Relaxed structures: Li2CuSn2

The outermost plane of Li on both faces of a (001) film of Li2CuSn2 was replaced by Zn, Ag or In. The film has 10 atoms in its cell. They relaxed, at the in-plane lattice that an earlier step gave it.

A (001) film of Li2CuSn2, about 10 Å thick, relaxed in PBEsol:
10
Lattice="4.3921 0 0 0 4.3921 0 0 0 20.7252" pbc="T T F"
Li 2.196 0 6.349
Sn 0 2.196 6.71
Cu 0 0 7.979
Sn 2.196 0 9.263
Li 0 2.196 9.523
Li 0 0 11.203
Sn 2.196 2.196 11.462
Cu 0 2.196 12.746
Sn 0 0 14.015
Li 2.196 2.196 14.376

A (001) film of Li2CuSn2, about 10 Å thick, with Zn for the outermost Li, relaxed in PBEsol:
10
Lattice="4.3921 0 0 0 4.3921 0 0 0 21.0275" pbc="T T F"
Sn 0 2.196 6.555
Zn 2.196 0 6.703
Cu 0 0 7.996
Sn 2.196 0 9.474
Li 0 2.196 9.521
Li 0 0 11.506
Sn 2.196 2.196 11.554
Cu 0 2.196 13.031
Zn 2.196 2.196 14.324
Sn 0 0 14.472

A (001) film of Li2CuSn2, about 10 Å thick, with Ag for the outermost Li, relaxed in PBEsol:
10
Lattice="4.3921 0 0 0 4.3921 0 0 0 21.0275" pbc="T T F"
Ag 2.196 0 6.609
Sn 0 2.196 6.644
Cu 0 0 8.097
Sn 2.196 0 9.462
Li 0 2.196 9.603
Li 0 0 11.424
Sn 2.196 2.196 11.565
Cu 0 2.196 12.93
Sn 0 0 14.384
Ag 2.196 2.196 14.419

A (001) film of Li2CuSn2, about 10 Å thick, with In for the outermost Li, relaxed in PBEsol:
10
Lattice="4.3921 0 0 0 4.3921 0 0 0 21.0275" pbc="T T F"
In 2.196 0 6.323
Sn 0 2.196 6.628
Cu 0 0 8.134
Sn 2.196 0 9.476
Li 0 2.196 9.569
Li 0 0 11.459
Sn 2.196 2.196 11.551
Cu 0 2.196 12.893
Sn 0 0 14.399
In 2.196 2.196 14.705
